Relaxed structures: Mg9LaRh3

One point defect at a time was put into Mg9LaRh3: Rh-on-Mg antisite (next to 8 Mg and 2 Rh); Mg vacancy (next to 1 La, 6 Mg and 3 Rh); Rh vacancy (next to 10 Mg). The perfect cell has 26 atoms. Its lattice was held, and the atoms relaxed.

Mg9LaRh3 (P-1), relaxed in r2SCAN:
{"group": "P-1", "cell": {"a": 5.655, "b": 7.252, "c": 7.386, "alpha": 81.5, "beta": 67.5, "gamma": 67.29}, "sites": [["La", "1a", 0, 0, 0], ["Mg", "1e", 0.5, 0.5, 0], ["Mg", "2i", 0.0276, 0.325, 0.646], ["Mg", "2i", 0.2665, 0.2135, 0.2295], ["Mg", "2i", 0.3265, 0.675, 0.6461], ["Mg", "2i", 0.4962, 0.2135, 0.7704], ["Rh", "1b", 0, 0, 0.5], ["Rh", "1c", 0, 0.5, 0], ["Rh", "1f", 0.5, 0, 0.5]]}

Mg9LaRh3 (P-1), relaxed in PBEsol:
{"group": "P-1", "cell": {"a": 5.62, "b": 7.228, "c": 7.338, "alpha": 81.51, "beta": 67.51, "gamma": 67.3}, "sites": [["La", "1a", 0, 0, 0], ["Mg", "1e", 0.5, 0.5, 0], ["Mg", "2i", 0.0274, 0.3243, 0.6471], ["Mg", "2i", 0.2677, 0.2127, 0.2279], ["Mg", "2i", 0.3257, 0.6757, 0.6471], ["Mg", "2i", 0.4957, 0.2127, 0.772], ["Rh", "1b", 0, 0, 0.5], ["Rh", "1c", 0, 0.5, 0], ["Rh", "1f", 0.5, 0, 0.5]]}

A neutral Rh-on-Mg antisite (next to 8 Mg and 2 Rh) in Mg9LaRh3 (P-1), 26-atom cell, relaxed in r2SCAN:
26
Lattice="-2.8519 0.0002 -6.6909 -2.8279 6.8242 -0.0012 8.4583 -0.0004 -6.6861" pbc="T T T"
Mg 2.788 4.566 -11.11
Rh 4.074 0.031 -9.945
Mg 5.603 4.553 -8.943
Mg 2.888 2.438 -8.81
Mg 0.066 4.398 -8.837
Mg 5.642 1.545 -8.191
Mg 2.803 5.357 -8.183
Mg -0.108 1.555 -8.115
Mg -2.929 5.184 -8.146
La 2.803 0 -6.689
Rh -1.502 3.316 -6.691
Rh 1.389 3.412 -6.689
Rh 4.28 3.508 -6.687
Mg 2.887 5.269 -5.263
Mg -0.025 1.466 -5.195
Mg 5.707 1.64 -5.232
Mg -2.863 5.279 -5.187
Mg -0.109 4.386 -4.568
Mg 2.712 2.426 -4.541
Mg -2.824 2.271 -4.435
Rh -1.296 6.793 -3.433
Rh -1.426 0 -3.345
Mg 4.229 0 -3.343
Mg -0.01 2.258 -2.269
La 0 0 0
Rh -1.414 3.412 -0.001

A neutral Rh-on-Mg antisite (next to 8 Mg and 2 Rh) in Mg9LaRh3 (P-1), 26-atom cell, relaxed in PBEsol:
26
Lattice="-2.8309 0.0008 -6.6678 -2.8114 6.7802 0 8.409 -0.0015 -6.6686" pbc="T T T"
Mg 2.776 4.543 -11.082
Rh 4.066 0.028 -9.919
Mg 5.574 4.534 -8.912
Mg 2.876 2.411 -8.78
Mg 0.065 4.376 -8.804
Mg 5.611 1.527 -8.16
Mg 2.789 5.323 -8.15
Mg -0.104 1.534 -8.084
Mg -2.908 5.167 -8.112
La 2.789 0 -6.668
Rh -1.491 3.299 -6.67
Rh 1.383 3.39 -6.668
Rh 4.258 3.481 -6.667
Mg 2.871 5.245 -5.253
Mg -0.022 1.457 -5.186
Mg 5.675 1.612 -5.224
Mg -2.844 5.252 -5.176
Mg -0.109 4.369 -4.556
Mg 2.702 2.403 -4.532
Mg -2.807 2.246 -4.424
Rh -1.299 6.752 -3.417
Rh -1.415 0 -3.334
Mg 4.204 -0.001 -3.334
Mg -0.009 2.237 -2.255
La 0 0 0
Rh -1.406 3.39 0

A neutral Mg vacancy (next to 1 La, 6 Mg and 3 Rh) in Mg9LaRh3 (P-1), 26-atom cell, relaxed in r2SCAN:
25
Lattice="-2.8519 0.0002 -6.6909 -2.8279 6.8242 -0.0012 8.4583 -0.0004 -6.6861" pbc="T T T"
Mg 2.711 4.568 -11.447
Rh 1.318 6.717 -9.976
Mg 0.077 4.31 -9.027
Mg 2.805 2.349 -8.897
Mg 5.669 4.604 -8.577
Mg -0.097 1.466 -8.172
Mg 5.498 1.571 -8.246
Mg 2.73 5.187 -8.205
Mg -2.95 5.234 -8.079
Rh 4.172 3.328 -6.755
Rh -1.351 3.428 -6.789
La -0.019 6.607 -6.759
Rh 7.039 3.23 -6.724
Rh 1.365 3.436 -6.743
La -2.897 1.328 -5.86
Mg 2.908 5.286 -5.358
Mg 0.257 1.456 -5.297
Mg 5.449 1.619 -5.207
Mg -2.774 4.983 -5.145
Mg 2.743 2.385 -4.588
Mg -0.045 4.321 -4.498
Rh -1.4 6.695 -3.443
Mg 1.368 6.721 -3.372
Mg -4.134 6.783 -3.28
Mg 0.137 2.341 -2.267

A neutral Mg vacancy (next to 1 La, 6 Mg and 3 Rh) in Mg9LaRh3 (P-1), 26-atom cell, relaxed in PBEsol:
25
Lattice="-2.8309 0.0008 -6.6678 -2.8114 6.7802 0 8.409 -0.0015 -6.6686" pbc="T T T"
Mg 2.706 4.567 -11.416
Rh 1.323 6.687 -9.981
Mg 0.1 4.278 -9.043
Mg 2.789 2.298 -8.799
Mg 5.632 4.562 -8.585
Mg -0.092 1.475 -8.154
Mg 5.461 1.543 -8.194
Mg 2.733 5.17 -8.199
Mg -2.963 5.243 -8.016
Rh -1.344 3.442 -6.774
Rh 7 3.209 -6.704
Rh 4.157 3.33 -6.722
Rh 1.347 3.49 -6.716
La -0.03 6.425 -6.706
La -2.869 1.273 -5.886
Mg 2.907 5.279 -5.352
Mg 0.256 1.437 -5.316
Mg 5.444 1.623 -5.159
Mg -2.767 4.919 -5.096
Mg 2.729 2.341 -4.621
Mg -0.062 4.269 -4.437
Rh -1.381 6.662 -3.444
Mg 1.365 6.67 -3.348
Mg -4.114 6.776 -3.287
Mg 0.129 2.331 -2.246

A neutral Rh vacancy (next to 10 Mg) in Mg9LaRh3 (P-1), 26-atom cell, relaxed in r2SCAN:
25
Lattice="-2.8519 0.0002 -6.6909 -2.8279 6.8242 -0.0012 8.4583 -0.0004 -6.6861" pbc="T T T"
Mg 2.849 4.316 -11.298
Mg 5.683 4.4 -8.861
Mg 2.732 2.507 -8.769
Mg -0.055 4.325 -8.814
Mg -0.09 1.514 -8.079
Mg 5.567 1.61 -8.135
Mg -2.941 5.253 -8.129
Mg 2.783 5.269 -8.056
Rh -1.438 3.412 -6.69
Rh 4.217 3.412 -6.688
Rh 1.343 3.493 -6.664
La -0.021 6.77 -6.615
Mg 0.064 1.571 -5.252
Mg 5.65 1.554 -5.32
Mg -2.786 5.311 -5.301
Mg 2.867 5.214 -5.241
Mg -2.822 2.499 -4.566
Mg 2.751 2.424 -4.515
Mg -0.115 4.413 -4.469
Rh 1.402 0 -3.344
Mg 4.169 0.013 -3.344
Mg -4.194 6.811 -3.346
Mg 0.09 2.411 -2.221
La -0.004 0.054 -0.075
Rh -1.367 3.331 -0.026

A neutral Rh vacancy (next to 10 Mg) in Mg9LaRh3 (P-1), 26-atom cell, relaxed in PBEsol:
25
Lattice="-2.8309 0.0008 -6.6678 -2.8114 6.7802 0 8.409 -0.0015 -6.6686" pbc="T T T"
Mg 2.835 4.299 -11.272
Mg -0.044 4.313 -8.789
Mg 5.649 4.374 -8.826
Mg 2.721 2.48 -8.733
Mg 5.523 1.579 -8.113
Mg -2.921 5.229 -8.094
Mg -0.082 1.502 -8.049
Mg 2.765 5.25 -8.029
Rh -1.427 3.39 -6.668
Rh 4.193 3.389 -6.668
Rh 1.335 3.482 -6.637
La -0.021 6.711 -6.583
Mg 5.622 1.529 -5.308
Mg -2.771 5.279 -5.288
Mg 0.068 1.552 -5.242
Mg 2.864 5.199 -5.224
Mg 2.737 2.404 -4.511
Mg -2.809 2.468 -4.547
Mg -0.115 4.388 -4.451
Rh 1.395 0 -3.334
Mg 4.155 0.014 -3.329
Mg -4.177 6.766 -3.339
Mg 0.092 2.392 -2.217
La -0.002 0.069 -0.086
Rh -1.357 3.298 -0.031
